Relaxed structures: BeO

In BeO, one O atom in 24 was replaced by N, F or Cl. All runs used one cell of 48 atoms, in which the atoms and the lattice relaxed.

N substituting for O in BeO (Pm-3n), 1 in 24, spin-polarized, relaxed in r2SCAN:
{"group": "I-4m2", "cell": {"a": 9.345, "c": 9.199}, "sites": [["Be", "8g", 0.2488, 0.2488, 0.5], ["Be", "8h", 0.2487, 0.2513, 0.25], ["Be", "8i", 0, 0.1262, 0.6274], ["Be", "8i", 0, 0.1347, 0.1197], ["Be", "8i", 0, 0.3748, 0.6257], ["Be", "8i", 0, 0.3775, 0.1246], ["N", "2a", 0, 0, 0], ["O", "2b", 0, 0, 0.5], ["O", "2c", 0, 0.5, 0.25], ["O", "2d", 0, 0.5, 0.75], ["O", "4e", 0, 0, 0.2444], ["O", "4f", 0, 0.5, 0.501], ["O", "16j", 0.1246, 0.2495, 0.6263], ["O", "16j", 0.1254, 0.2553, 0.1244]]}

N substituting for O in BeO (Pm-3n), 1 in 24, spin-polarized, relaxed in PBEsol:
{"group": "I-4m2", "cell": {"a": 9.36, "c": 9.205}, "sites": [["Be", "8g", 0.2489, 0.2489, 0.5], ["Be", "8h", 0.2487, 0.2513, 0.25], ["Be", "8i", 0, 0.1267, 0.6273], ["Be", "8i", 0, 0.1343, 0.1191], ["Be", "8i", 0, 0.3749, 0.6256], ["Be", "8i", 0, 0.3774, 0.1247], ["N", "2a", 0, 0, 0], ["O", "2b", 0, 0, 0.5], ["O", "2c", 0, 0.5, 0.25], ["O", "2d", 0, 0.5, 0.75], ["O", "4e", 0, 0, 0.2447], ["O", "4f", 0, 0.5, 0.501], ["O", "16j", 0.1246, 0.2496, 0.6262], ["O", "16j", 0.1254, 0.2552, 0.1244]]}

F substituting for O in BeO (Pm-3n), 1 in 24, relaxed in r2SCAN:
{"group": "I-4m2", "cell": {"a": 9.337, "c": 9.304}, "sites": [["Be", "8g", 0.2499, 0.2499, 0.5], ["Be", "8h", 0.2486, 0.2514, 0.75], ["Be", "8i", 0, 0.1268, 0.6231], ["Be", "8i", 0, 0.1354, 0.1401], ["Be", "8i", 0, 0.3755, 0.6252], ["Be", "8i", 0, 0.3772, 0.1246], ["F", "2a", 0, 0, 0], ["O", "2b", 0, 0, 0.5], ["O", "2c", 0, 0.5, 0.25], ["O", "2d", 0, 0.5, 0.75], ["O", "4e", 0, 0, 0.2475], ["O", "4f", 0, 0.5, 0], ["O", "16j", 0.1249, 0.2501, 0.1264], ["O", "16j", 0.1251, 0.2501, 0.6244]]}

F substituting for O in BeO (Pm-3n), 1 in 24, relaxed in PBEsol:
{"group": "I-4m2", "cell": {"a": 9.35, "c": 9.316}, "sites": [["Be", "8g", 0.2499, 0.2499, 0.5], ["Be", "8h", 0.2486, 0.2514, 0.75], ["Be", "8i", 0, 0.1268, 0.6232], ["Be", "8i", 0, 0.1354, 0.1399], ["Be", "8i", 0, 0.3755, 0.6252], ["Be", "8i", 0, 0.3772, 0.1246], ["F", "2a", 0, 0, 0], ["O", "2b", 0, 0, 0.5], ["O", "2c", 0, 0.5, 0.25], ["O", "2d", 0, 0.5, 0.75], ["O", "4e", 0, 0, 0.2476], ["O", "4f", 0, 0.5, 0.5], ["O", "16j", 0.1249, 0.2503, 0.1264], ["O", "16j", 0.1251, 0.2502, 0.6244]]}

Cl substituting for O in BeO (Pm-3n), 1 in 24, relaxed in r2SCAN:
{"group": "I-4m2", "cell": {"a": 9.377, "c": 9.484}, "sites": [["Be", "8g", 0.2498, 0.2498, 0], ["Be", "8h", 0.2483, 0.2517, 0.75], ["Be", "8i", 0, 0.1279, 0.6186], ["Be", "8i", 0, 0.1447, 0.1598], ["Be", "8i", 0, 0.3763, 0.6248], ["Be", "8i", 0, 0.3793, 0.1254], ["Cl", "2a", 0, 0, 0], ["O", "2b", 0, 0, 0.5], ["O", "2c", 0, 0.5, 0.25], ["O", "2d", 0, 0.5, 0.75], ["O", "4e", 0, 0, 0.2592], ["O", "4f", 0, 0.5, 0.0002], ["O", "16j", 0.1254, 0.2519, 0.6231], ["O", "16j", 0.1257, 0.254, 0.1308]]}

Cl substituting for O in BeO (Pm-3n), 1 in 24, relaxed in PBEsol:
{"group": "I-4m2", "cell": {"a": 9.387, "c": 9.49}, "sites": [["Be", "8g", 0.2498, 0.2498, 0], ["Be", "8h", 0.2483, 0.2517, 0.75], ["Be", "8i", 0, 0.1279, 0.6186], ["Be", "8i", 0, 0.1445, 0.1597], ["Be", "8i", 0, 0.3763, 0.6248], ["Be", "8i", 0, 0.3793, 0.1253], ["Cl", "2a", 0, 0, 0], ["O", "2b", 0, 0, 0.5], ["O", "2c", 0, 0.5, 0.25], ["O", "2d", 0, 0.5, 0.75], ["O", "4e", 0, 0, 0.259], ["O", "4f", 0, 0.5, 0.0001], ["O", "16j", 0.1254, 0.2519, 0.6232], ["O", "16j", 0.1258, 0.2541, 0.1304]]}
